Relaxed structures: TaIrCo6

In TaIrCo6, every Ta atom was replaced by Nb or Mo. Each began in the structure of TaIrCo6, and the atoms and the lattice relaxed within its symmetry.

TaIrCo6 (P4/mmm), spin-polarized, relaxed in SOGGA (VASP):
{"group": "P4/mmm", "cell": {"a": 3.553, "c": 7.164}, "sites": [["Co", "1c", 0.5, 0.5, 0], ["Co", "1d", 0.5, 0.5, 0.5], ["Co", "4i", 0, 0.5, 0.2568], ["Ir", "1b", 0, 0, 0.5], ["Ta", "1a", 0, 0, 0]]}

TaIrCo6 (P4/mmm), spin-polarized, relaxed in TM (VASP) (doubtful):
{"group": "P4/mmm", "cell": {"a": 3.585, "c": 7.236}, "sites": [["Co", "1c", 0.5, 0.5, 0], ["Co", "1d", 0.5, 0.5, 0.5], ["Co", "4i", 0, 0.5, 0.2559], ["Ir", "1b", 0, 0, 0.5], ["Ta", "1a", 0, 0, 0]]}

MoIrCo6 (P4/mmm), spin-polarized, relaxed in SOGGA (VASP):
{"group": "P4/mmm", "cell": {"a": 3.54, "c": 7.069}, "sites": [["Co", "1c", 0.5, 0.5, 0], ["Co", "1d", 0.5, 0.5, 0.5], ["Co", "4i", 0, 0.5, 0.2493], ["Ir", "1b", 0, 0, 0.5], ["Mo", "1a", 0, 0, 0]]}
